Crystal record: Li2BiNbO6 (P4/m)

This crystal was modelled from Li2TaNbO6 (P4/m; itself made from LiTaO3 by substitution) by replacing Ta by Bi.

How was it computed?
We optimised the atoms and lattice with plane-wave PBEsol in VASP, keeping the symmetry. For comparison we relaxed it with the machine-learned potential SevenNet-l3i5.

Computing times, on virtual CPUs of a shared server
Method | k-points | One run
PBEsol (VASP) | 6×6×8 | 3 min on 2 CPUs
r2SCAN (VASP) | 6×6×8 | 4 min on 4 CPUs
SevenNet-l3i5 | n/a | under 1 s on 1 CPU
One run is the wall time to compute the 10-atom cell from scratch, at fixed geometry with those k-points, plus any analysis of its bands, orbitals and charges, which differs between methods.

A machine-learned potential finds that this structure, once disturbed, distorts and gains at least 137 meV per atom. The density of states is a broadened average over interpolated bands, and can be 20% or more from the value at the Fermi level itself. The orbitals' densities at the program's own Fermi level add up to more than the PBEsol density of states. Two such values in three are over 10% too low, and some by half.

What does the calculation predict?
Formation energy (eV/atom): PBEsol gives −1.822
Volume per atom (Å³): PBEsol gives 12.02, SevenNet-l3i5 gives 12.62
Bulk modulus (GPa): SevenNet-l3i5 gives 115
Density of states at E_F (states/eV per atom): PBEsol gives 0.04

It has no band gap in PBEsol, and the states at the Fermi level are mainly O p.

What is known of its stability?
At 0 K, SevenNet-l3i5 finds it unstable, with imaginary vibration at the zone centre (down to 241i cm⁻¹).

Where are the atoms?
data_Li2BiNbO6
_symmetry_space_group_name_H-M 'P4/m'
_symmetry_Int_Tables_number 83
_cell_length_a 5.475
_cell_length_b 5.475
_cell_length_c 4.011
_cell_angle_alpha 90
_cell_angle_beta 90
_cell_angle_gamma 90
loop_
_atom_site_label
_atom_site_fract_x
_atom_site_fract_y
_atom_site_fract_z
Li1 0 0.5 0.5
O1 0 0 0.5
O2 0.1631 0.3203 0
O3 0.5 0.5 0.5
Nb1 0 0 0
Bi1 0.5 0.5 0